Relaxed structures: Mg2AsI

A uniaxial stress strained Mg2AsI along [11-20]. Positive strain is tensile. Indices refer to the conventional cell of the ordered crystal (R3m). The atoms and the rest of the lattice relaxed, so that the only stress is the imposed one.

Mg2AsI (R3m), relaxed in SCAN (VASP):
{"group": "R3m", "cell": {"a": 4.411, "c": 22.582}, "sites": [["As", "3a", 0, 0, 0.3809], ["I", "3a", 0, 0, 0.8743], ["Mg", "3a", 0, 0, 0.2722], ["Mg", "3a", 0, 0, 0.7226]]}

Mg2AsI (R3m), -3% uniaxial strain along [11-20], relaxed in PBEsol (VASP):
{"group": "Cm", "cell": {"a": 7.78, "b": 4.287, "c": 7.9, "beta": 110.27}, "sites": [["As", "2a", 0.3853, 0, 0.1488], ["I", "2a", 0.3735, 0.5, 0.6162], ["Mg", "2a", 0.2193, 0.5, 0.1693], ["Mg", "2a", 0.2719, 0, 0.8158]]}

Mg2AsI (R3m), -3% uniaxial strain along [11-20], relaxed in SCAN (VASP):
{"group": "Cm", "cell": {"a": 7.753, "b": 4.278, "c": 8.032, "beta": 109.78}, "sites": [["As", "2a", 0.1173, 0.5, 0.8581], ["I", "2a", 0.1244, 0, 0.3776], ["Mg", "2a", 0.2276, 0.5, 0.1826], ["Mg", "2a", 0.2808, 0, 0.8316]]}

Mg2AsI (R3m), -1.5% uniaxial strain along [11-20], relaxed in PBEsol (VASP):
{"group": "Cm", "cell": {"a": 7.719, "b": 4.353, "c": 7.856, "beta": 109.7}, "sites": [["As", "2a", 0.3842, 0, 0.1491], ["I", "2a", 0.3729, 0.5, 0.6164], ["Mg", "2a", 0.2211, 0.5, 0.1691], ["Mg", "2a", 0.2718, 0, 0.8153]]}

Mg2AsI (R3m), -1.5% uniaxial strain along [11-20], relaxed in SCAN (VASP):
{"group": "Cm", "cell": {"a": 7.697, "b": 4.344, "c": 7.992, "beta": 109.28}, "sites": [["As", "2a", 0.382, 0, 0.1423], ["I", "2a", 0.3748, 0.5, 0.6227], ["Mg", "2a", 0.2211, 0.5, 0.168], ["Mg", "2a", 0.2722, 0, 0.817]]}

Mg2AsI (R3m), +1.5% uniaxial strain along [11-20], relaxed in PBEsol (VASP):
{"group": "Cm", "cell": {"a": 7.59, "b": 4.486, "c": 7.758, "beta": 108.39}, "sites": [["As", "2a", 0.1178, 0.5, 0.85], ["I", "2a", 0.1285, 0, 0.3831], ["Mg", "2a", 0.2287, 0.5, 0.1855], ["Mg", "2a", 0.2751, 0, 0.8314]]}

Mg2AsI (R3m), +1.5% uniaxial strain along [11-20], relaxed in SCAN (VASP):
{"group": "Cm", "cell": {"a": 7.58, "b": 4.477, "c": 7.896, "beta": 107.99}, "sites": [["As", "2a", 0.1206, 0.5, 0.8569], ["I", "2a", 0.1255, 0, 0.3768], ["Mg", "2a", 0.2277, 0.5, 0.1838], ["Mg", "2a", 0.2762, 0, 0.8325]]}

Mg2AsI (R3m), +3% uniaxial strain along [11-20], relaxed in PBEsol (VASP):
{"group": "Cm", "cell": {"a": 7.521, "b": 4.552, "c": 7.703, "beta": 107.58}, "sites": [["As", "2a", 0.3812, 0, 0.1505], ["I", "2a", 0.3709, 0.5, 0.617], ["Mg", "2a", 0.227, 0.5, 0.1684], ["Mg", "2a", 0.2709, 0, 0.8141]]}

Mg2AsI (R3m), +3% uniaxial strain along [11-20], relaxed in SCAN (VASP):
{"group": "Cm", "cell": {"a": 7.518, "b": 4.543, "c": 7.845, "beta": 107.34}, "sites": [["As", "2a", 0.1209, 0.5, 0.8564], ["I", "2a", 0.1267, 0, 0.3766], ["Mg", "2a", 0.2286, 0.5, 0.1843], ["Mg", "2a", 0.2738, 0, 0.8326]]}

Mg2AsI (R3m), +3% uniaxial strain along [11-20], other dimensions held, relaxed in PBEsol (VASP):
{"group": "Cm", "cell": {"a": 7.655, "b": 4.552, "c": 7.809, "beta": 109.07}, "sites": [["As", "2a", 0.1163, 0.5, 0.8506], ["I", "2a", 0.1307, 0, 0.3808], ["Mg", "2a", 0.23, 0.5, 0.186], ["Mg", "2a", 0.273, 0, 0.8327]]}

Mg2AsI (R3m), +3% uniaxial strain along [11-20], other dimensions held, relaxed in SCAN (VASP):
{"group": "Cm", "cell": {"a": 7.639, "b": 4.543, "c": 7.947, "beta": 108.69}, "sites": [["As", "2a", 0.1185, 0.5, 0.8572], ["I", "2a", 0.1285, 0, 0.3742], ["Mg", "2a", 0.2294, 0.5, 0.1841], ["Mg", "2a", 0.2737, 0, 0.8345]]}
